In4Al2Sb3As3 (Pmm2)

This crystal was modelled from In4Al2P3As3 (Pmm2; itself made from InAs by substitution) by replacing P by Sb.

Structure relaxed by PBEsol in the program VASP. Relaxed separately: the machine-learned potential PET-OMAD-S.

Computing times, on virtual CPUs of a shared server
Method | k-points | One run
PBEsol (VASP) | 6×6×2 | 3.1 min on 4 CPUs
PET-OMAD-S | n/a | under 1 s on 1 CPU
One run is the wall time to compute the 12-atom cell from scratch, at fixed geometry with those k-points, plus any analysis of its bands, orbitals and charges, which differs between methods.

The crystal is orthorhombic (Pmm2). Its primitive cell in POSCAR format:
In4Al2Sb3As3
1.0
-4.3887 0 0
0 -4.3535 0
0 0 18.4902
Al Sb As In
2 3 3 4
Direct
0 0.5 0.2635
0 0.5 0.5896
0 0 0.9963
0.5 0.5 0.1821
0.5 0.5 0.5082
0 0 0.3329
0 0 0.6592
0.5 0.5 0.8222
0.5 0 0.0883
0.5 0 0.4145
0.5 0 0.7406
0 0.5 0.9027

Al has 2 As at 2.53 and 2 Sb at 2.66 Å.

Property | Method and value
Formation energy (eV/atom) | PBEsol gives −0.147, PET-OMAD-S gives −0.155
Volume per atom (Å³) | PBEsol gives 29.44, PET-OMAD-S gives 29.38
Bulk modulus (GPa) | PET-OMAD-S gives 50

It has no band gap in PBEsol.

At 0 K, PET-OMAD-S finds no imaginary vibration in a supercell of 48 atoms.